Relaxed structures: Ti4AlN3

Biaxial strain was applied to Ti4AlN3 in the (0001) plane. Positive strain is tensile. The atoms and the rest of the lattice relaxed, so that the only stress is the imposed one.

Ti4AlN3 (P63/mmc), relaxed in WC (SIESTA):
{"group": "P6_3/mmc", "cell": {"a": 2.973, "c": 23.346}, "sites": [["Al", "2c", "1/3", "2/3", 0.25], ["N", "2a", 0, 0, 0], ["N", "4f", "1/3", "2/3", 0.6054], ["Ti", "4e", 0, 0, 0.154], ["Ti", "4f", "1/3", "2/3", 0.0537]]}

Ti4AlN3 (P63/mmc), -2% biaxial strain in the (0001) plane, relaxed in PBEsol (Quantum ESPRESSO):
{"group": "P6_3/mmc", "cell": {"a": 2.905, "c": 23.513}, "sites": [["Al", "2c", "1/3", "2/3", 0.25], ["N", "2a", 0, 0, 0], ["N", "4f", "1/3", "2/3", 0.6056], ["Ti", "4e", 0, 0, 0.1543], ["Ti", "4f", "1/3", "2/3", 0.0538]]}

Ti4AlN3 (P63/mmc), -2% biaxial strain in the (0001) plane, relaxed in WC (SIESTA):
{"group": "P6_3/mmc", "cell": {"a": 2.914, "c": 23.615}, "sites": [["Al", "2c", "1/3", "2/3", 0.25], ["N", "2a", 0, 0, 0], ["N", "4f", "1/3", "2/3", 0.6054], ["Ti", "4e", 0, 0, 0.1544], ["Ti", "4f", "1/3", "2/3", 0.0537]]}

Ti4AlN3 (P63/mmc), -1% biaxial strain in the (0001) plane, relaxed in PBEsol (Quantum ESPRESSO):
{"group": "P6_3/mmc", "cell": {"a": 2.935, "c": 23.388}, "sites": [["Al", "2c", "1/3", "2/3", 0.25], ["N", "2a", 0, 0, 0], ["N", "4f", "1/3", "2/3", 0.6055], ["Ti", "4e", 0, 0, 0.1542], ["Ti", "4f", "1/3", "2/3", 0.0538]]}

Ti4AlN3 (P63/mmc), -1% biaxial strain in the (0001) plane, relaxed in WC (SIESTA):
{"group": "P6_3/mmc", "cell": {"a": 2.943, "c": 23.484}, "sites": [["Al", "2c", "1/3", "2/3", 0.25], ["N", "2a", 0, 0, 0], ["N", "4f", "1/3", "2/3", 0.6054], ["Ti", "4e", 0, 0, 0.1542], ["Ti", "4f", "1/3", "2/3", 0.0537]]}

Ti4AlN3 (P63/mmc), +1% biaxial strain in the (0001) plane, relaxed in WC (SIESTA):
{"group": "P6_3/mmc", "cell": {"a": 3.003, "c": 23.212}, "sites": [["Al", "2c", "1/3", "2/3", 0.25], ["N", "2a", 0, 0, 0], ["N", "4f", "1/3", "2/3", 0.6054], ["Ti", "4e", 0, 0, 0.1538], ["Ti", "4f", "1/3", "2/3", 0.0536]]}

Ti4AlN3 (P63/mmc), +2% biaxial strain in the (0001) plane, relaxed in WC (SIESTA):
{"group": "P6_3/mmc", "cell": {"a": 3.032, "c": 23.084}, "sites": [["Al", "2c", "1/3", "2/3", 0.25], ["N", "2a", 0, 0, 0], ["N", "4f", "1/3", "2/3", 0.6054], ["Ti", "4e", 0, 0, 0.1536], ["Ti", "4f", "1/3", "2/3", 0.0535]]}

Ti4AlN3 (P63/mmc), +2% biaxial strain in the (0001) plane, other dimensions held, relaxed in PBEsol (Quantum ESPRESSO):
{"group": "P6_3/mmc", "cell": {"a": 3.023, "c": 23.241}, "sites": [["Al", "2c", "1/3", "2/3", 0.25], ["N", "2a", 0, 0, 0], ["N", "4f", "1/3", "2/3", 0.6051], ["Ti", "4e", 0, 0, 0.153], ["Ti", "4f", "1/3", "2/3", 0.0533]]}

Ti4AlN3 (P63/mmc), +2% biaxial strain in the (0001) plane, other dimensions held, relaxed in WC (SIESTA):
{"group": "P6_3/mmc", "cell": {"a": 3.032, "c": 23.347}, "sites": [["Al", "2c", "1/3", "2/3", 0.25], ["N", "2a", 0, 0, 0], ["N", "4f", "1/3", "2/3", 0.605], ["Ti", "4e", 0, 0, 0.1531], ["Ti", "4f", "1/3", "2/3", 0.0533]]}
